Relaxed structures: Ti3C2N

In Ti3C2N, a fraction x of the Ti atoms was replaced by V. Every composition used one cell of 12 atoms with 6 of these sites, and the atoms and the lattice relaxed.

Ti3C2N (Immm), relaxed in SOGGA11 (VASP):
{"group": "Immm", "cell": {"a": 3.058, "b": 4.321, "c": 9.178}, "sites": [["C", "4j", 0, 0.5, 0.3328], ["N", "2d", 0, 0.5, 0], ["Ti", "2a", 0, 0, 0], ["Ti", "4i", 0, 0, 0.3338]]}

Ti3C2N (started in Immm), relaxed in HSE06 (our DFT code):
{"group": "C2/m", "cell": {"a": 5.226, "b": 9.068, "c": 3.018, "beta": 125.26}, "sites": [["C", "4h", 0, 0.1672, 0.5], ["N", "2d", 0, 0.5, 0.5], ["Ti", "2a", 0, 0, 0], ["Ti", "4g", 0, 0.3323, 0]]}

Ti3C2N (Immm), relaxed in HSE03 (our DFT code):
{"group": "Immm", "cell": {"a": 3.019, "b": 4.269, "c": 9.073}, "sites": [["C", "4j", 0, 0.5, 0.3328], ["N", "2d", 0, 0.5, 0], ["Ti", "2a", 0, 0, 0], ["Ti", "4i", 0, 0, 0.3324]]}

Ti2VC2N (C2/m), relaxed in r2SCAN (our DFT code):
{"group": "C2/m", "cell": {"a": 5.204, "b": 8.97, "c": 2.983, "beta": 124.97}, "sites": [["C", "4h", 0, 0.164, 0.5], ["N", "2d", 0, 0.5, 0.5], ["Ti", "4g", 0, 0.3324, 0], ["V", "2a", 0, 0, 0]]}

Ti2VC2N (C2/m), relaxed in PBEsol (our DFT code) (doubtful: it relaxed to a cell whose proportions differ from the given one's by over 8%):
{"group": "C2/m", "cell": {"a": 5.164, "b": 8.911, "c": 2.963, "beta": 125.0}, "sites": [["C", "4h", 0, 0.1639, 0.5], ["N", "2d", 0, 0.5, 0.5], ["Ti", "4g", 0, 0.3328, 0], ["V", "2a", 0, 0, 0]]}

Ti2VC2N (started in C2/m), relaxed in SOGGA11 (VASP):
{"group": "Immm", "cell": {"a": 3.01, "b": 4.295, "c": 9.048}, "sites": [["C", "4j", 0, 0.5, 0.3355], ["N", "2d", 0, 0.5, 0], ["Ti", "4i", 0, 0, 0.3337], ["V", "2a", 0, 0, 0]]}

Ti2VC2N (C2/m), relaxed in HSE03 (our DFT code):
{"group": "C2/m", "cell": {"a": 5.172, "b": 8.913, "c": 2.964, "beta": 124.95}, "sites": [["C", "4h", 0, 0.1638, 0.5], ["N", "2d", 0, 0.5, 0.5], ["Ti", "4g", 0, 0.3322, 0], ["V", "2a", 0, 0, 0]]}

TiV2C2N (C2), relaxed in r2SCAN (our DFT code):
{"group": "C2", "cell": {"a": 5.13, "b": 8.863, "c": 2.953, "beta": 125.13}, "sites": [["C", "2b", 0, 0.1678, 0.5], ["C", "2b", 0, 0.8369, 0.5], ["N", "2b", 0, 0.4986, 0.5], ["Ti", "2a", 0, 0.6676, 0], ["V", "2a", 0, 0.0018, 0], ["V", "2a", 0, 0.3274, 0]]}

TiV2C2N (started in C2), relaxed in PBEsol (our DFT code) (doubtful: it relaxed to a cell whose proportions differ from the given one's by over 8%):
{"group": "Imm2", "cell": {"a": 2.931, "b": 4.165, "c": 8.806}, "sites": [["C", "2b", 0, 0.5, 0.3323], ["C", "2b", 0, 0.5, 0.6632], ["N", "2b", 0, 0.5, 0.002], ["Ti", "2a", 0, 0, 0.3332], ["V", "2a", 0, 0, 0.6707], ["V", "2a", 0, 0, 0.9985]]}

TiV2C2N (started in C2), relaxed in SOGGA11 (VASP):
{"group": "Imm2", "cell": {"a": 2.979, "b": 4.235, "c": 8.952}, "sites": [["C", "2b", 0, 0.5, 0.3357], ["C", "2b", 0, 0.5, 0.668], ["N", "2b", 0, 0.5, 0.9986], ["Ti", "2a", 0, 0, 0.6653], ["V", "2a", 0, 0, 0.0004], ["V", "2a", 0, 0, 0.3319]]}

TiV2C2N (C2), relaxed in HSE06 (our DFT code):
{"group": "C2", "cell": {"a": 5.09, "b": 8.792, "c": 2.934, "beta": 125.18}, "sites": [["C", "2b", 0, 0.1674, 0.5], ["C", "2b", 0, 0.8375, 0.5], ["N", "2b", 0, 0.4988, 0.5], ["Ti", "2a", 0, 0.6685, 0], ["V", "2a", 0, 0.0031, 0], ["V", "2a", 0, 0.3248, 0]]}

TiV2C2N (C2), relaxed in HSE03 (our DFT code):
{"group": "C2", "cell": {"a": 5.094, "b": 8.798, "c": 2.935, "beta": 125.16}, "sites": [["C", "2b", 0, 0.1675, 0.5], ["C", "2b", 0, 0.8373, 0.5], ["N", "2b", 0, 0.4987, 0.5], ["Ti", "2a", 0, 0.6683, 0], ["V", "2a", 0, 0.0027, 0], ["V", "2a", 0, 0.3255, 0]]}

TiV5C4N2 (C2), relaxed in PBEsol (our DFT code) (doubtful: it relaxed to a cell whose proportions differ from the given one's by over 8%):
{"group": "C2", "cell": {"a": 5.056, "b": 8.773, "c": 5.055, "beta": 109.48}, "sites": [["C", "4c", 0.2468, 0.1667, 0.2515], ["C", "4c", 0.2475, 0.3352, 0.7478], ["N", "4c", 0.2475, 0.999, 0.7467], ["Ti", "2a", 0, 0.6625, 0], ["V", "2a", 0, 0.3241, 0], ["V", "2a", 0, 0.9954, 0], ["V", "2b", 0, 0.1774, 0.5], ["V", "2b", 0, 0.5047, 0.5], ["V", "2b", 0, 0.8339, 0.5]]}

TiV5C4N2 (C2), relaxed in SOGGA11 (VASP):
{"group": "C2", "cell": {"a": 5.144, "b": 8.912, "c": 5.143, "beta": 109.56}, "sites": [["C", "4c", 0.2471, 0.1674, 0.2509], ["C", "4c", 0.2475, 0.3344, 0.7475], ["N", "4c", 0.2482, 0.9993, 0.7475], ["Ti", "2a", 0, 0.6614, 0], ["V", "2a", 0, 0.3264, 0], ["V", "2a", 0, 0.9957, 0], ["V", "2b", 0, 0.1743, 0.5], ["V", "2b", 0, 0.5038, 0.5], ["V", "2b", 0, 0.8363, 0.5]]}

TiV5C4N2 (C2), relaxed in HSE03 (our DFT code):
{"group": "C2", "cell": {"a": 5.052, "b": 8.773, "c": 5.054, "beta": 109.43}, "sites": [["C", "4c", 0.2469, 0.1663, 0.2517], ["C", "4c", 0.2477, 0.3356, 0.7481], ["N", "4c", 0.2476, 0.9992, 0.7464], ["Ti", "2a", 0, 0.6613, 0], ["V", "2a", 0, 0.3197, 0], ["V", "2a", 0, 0.9926, 0], ["V", "2b", 0, 0.1825, 0.5], ["V", "2b", 0, 0.5072, 0.5], ["V", "2b", 0, 0.8344, 0.5]]}

V3C2N (C2/m), relaxed in r2SCAN (our DFT code):
{"group": "C2/m", "cell": {"a": 5.048, "b": 8.792, "c": 2.92, "beta": 125.32}, "sites": [["C", "4h", 0, 0.1661, 0.5], ["N", "2d", 0, 0.5, 0.5], ["V", "2a", 0, 0, 0], ["V", "4g", 0, 0.3266, 0]]}

V3C2N (C2/m), relaxed in PBEsol (our DFT code) (doubtful: it relaxed to a cell whose proportions differ from the given one's by over 8%):
{"group": "C2/m", "cell": {"a": 5.016, "b": 8.73, "c": 2.9, "beta": 125.29}, "sites": [["C", "4h", 0, 0.1663, 0.5], ["N", "2d", 0, 0.5, 0.5], ["V", "2a", 0, 0, 0], ["V", "4g", 0, 0.3282, 0]]}

V3C2N (C2/m), relaxed in SOGGA11 (VASP):
{"group": "C2/m", "cell": {"a": 5.11, "b": 8.867, "c": 2.951, "beta": 125.26}, "sites": [["C", "4h", 0, 0.1672, 0.5], ["N", "2d", 0, 0.5, 0.5], ["V", "2a", 0, 0, 0], ["V", "4g", 0, 0.3309, 0]]}

V3C2N (started in C2/m), relaxed in HSE06 (our DFT code):
{"group": "Immm", "cell": {"a": 2.898, "b": 4.082, "c": 8.721}, "sites": [["C", "4j", 0, 0.5, 0.3348], ["N", "2d", 0, 0.5, 0], ["V", "2a", 0, 0, 0], ["V", "4i", 0, 0, 0.3245]]}

V3C2N (started in C2/m), relaxed in HSE03 (our DFT code):
{"group": "Immm", "cell": {"a": 2.899, "b": 4.085, "c": 8.727}, "sites": [["C", "4j", 0, 0.5, 0.3346], ["N", "2d", 0, 0.5, 0], ["V", "2a", 0, 0, 0], ["V", "4i", 0, 0, 0.3251]]}
